Crystal record: Pr2MnIr5B2 (P4/mbm)

The starting structure is that of Sc2Ir5CuB2 (P4/mbm), with Sc replaced by Pr, and Cu replaced by Mn.

Method
VASP relaxed the atoms and the lattice in PBE, with PBE PAW potentials (B, Mn_pv, Pr_3, Ir), a 520 eV cutoff, Gaussian smearing of 0.1 eV and 3×3×8 k-points along the computed cell's own vectors. The spins are collinear and spin–orbit coupling is left out, so no moment has an orbital part. An atom's moment is the part within a sphere round it, so the atoms' moments needn't add up to the cell's. In a test, such moments on V to Ni lay typically 0.2 to 0.4 μB from measured ordered moments. In a test, a search of spin orders like the one below ended with antiparallel spins for three in four known antiferromagnets, and with parallel ones for seven in eight ferromagnets.

Computing times, on virtual CPUs of a shared Intel Xeon server
Method | k-points | Work | Runs | Total CPU time
PBE (VASP) | 3×3×8 | 1 cell of 20 atoms, relaxed | 6 | 2.5 h
A total includes any relaxation, mostly from another method's geometry, and further runs for band edges, spin states, other properties or references, whose cells and meshes can differ.

The 4f electrons of Pr are frozen in the core, as in Pr³⁺, so no computed moment includes theirs. By Hund's rules the free ion has 3.2 μB, from spin and orbit together, and a crystal's field can lower that. The PBE formation energy is against the pure elements, each relaxed by the same method, and has no fitted corrections. In a test on known compounds, such values lay typically 0.05 eV per atom from measured enthalpies, and over 0.18 in one case of ten. It doesn't show whether the crystal is stable against other compounds.

Structure
The crystal is tetragonal (P4/mbm). Its 20-atom cell in extended XYZ format, in Å:
20
Lattice="9.8306 0 0 0 9.8306 0 0 0 3.216" pbc="T T T"
B 1.183 6.098 0
B 8.648 3.732 0
B 6.098 8.648 0
B 3.732 1.183 0
Mn 0 0 0
Mn 4.915 4.915 0
Pr 6.672 1.757 0
Pr 3.159 8.074 0
Pr 1.757 3.159 0
Pr 8.074 6.672 0
Ir 2.207 0.663 1.608
Ir 7.624 9.168 1.608
Ir 0.663 7.624 1.608
Ir 7.122 4.252 1.608
Ir 9.168 2.207 1.608
Ir 2.708 5.578 1.608
Ir 5.578 7.122 1.608
Ir 4.252 2.708 1.608
Ir 4.915 0 1.608
Ir 0 4.915 1.608

Spin moments in μB, without the 4f electrons of Pr, in the same order of atoms:
PBE: 0.00 0.00 0.00 0.00 3.77 −3.77 0.00 0.00 0.00 0.00 0.12 0.12 0.12 −0.12 0.12 −0.12 −0.12 −0.12 0.00 0.00

Results
Property | Method and value
Net spin moment of the 20-atom cell, without the 4f electrons of Pr | PBE gives 0.00 μB
Formation energy | PBE gives −0.418 eV/atom
Volume | PBE gives 15.54 Å³ per atom

In PBE the state given has antiparallel spins that cancel, and no gap or one of under 0.1 eV. Its spins started with sizes of 4 μB on Mn. The crystal was first relaxed from a start with parallel spins, and one other pattern of signs was then tried at that geometry. That lay 12 meV per atom of Mn below the first state, so it was relaxed in its turn and is the one given. The first had parallel spins, with a net moment of 8.63 μB for this cell. An order that wasn't tried may lie lower. The relaxation kept the symmetry of the atoms and their starting spins. Any distortions of under 0.02 Å were then averaged out.